Crystal record: Ta2NbWAl12 (Pmmm)

The starting structure is that of TaNbAl6 (P4/mmm), with 1/2 of the Nb replaced by W in one ordered arrangement.

Method
Structure relaxed by PBEsol in a DFT program. Relaxed separately: the machine-learned potential PET-MAD-S 1.6.

Computing times, on virtual CPUs of a shared Intel Xeon (Granite Rapids) server
Method | k-points | One run
PBEsol | 8×4×4 | 1.8 min on 1 CPU
PET-MAD-S 1.6 | n/a | under 1 s on 1 CPU
One run is the wall time to compute the 16-atom cell from scratch, at fixed geometry with those k-points, plus any analysis of its bands, orbitals and charges, which differs between methods.

The density of states is a broadened average over interpolated bands, and can be 20% or more from the value at the Fermi level itself.

Structure
{"space_group": "Pmmm (No. 47)", "abc_angstrom": [3.829, 7.616, 8.452], "angles": [90, 90, 90], "sites": [["Al", "2o", 0.5, 0.2461, 0], ["Al", "1c", 0, 0, 0.5], ["Al", "4u", 0, 0.2487, 0.2491], ["Al", "2s", 0.5, 0, 0.249], ["Al", "1g", 0, 0.5, 0.5], ["Al", "2t", 0.5, 0.5, 0.2491], ["Nb", "1e", 0, 0.5, 0], ["Ta", "2p", 0.5, 0.2481, 0.5], ["W", "1a", 0, 0, 0]]}

Stability
At 0 K, PBEsol finds no imaginary vibration at the zone centre.

Properties
Property | PBEsol | PET-MAD-S 1.6
Formation energy (eV/atom) | −0.299 | −0.364
Volume per atom (Å³) | 15.41 | 15.44
Bulk modulus (GPa) | 141 | 133
Density of states within 0.4 eV of E_F (states/eV per atom) | 0.24 | n/a
Shear modulus (GPa) | 105 | 100
Highest phonon at Γ (cm⁻¹) | 382 | 374

It has no band gap in PBEsol.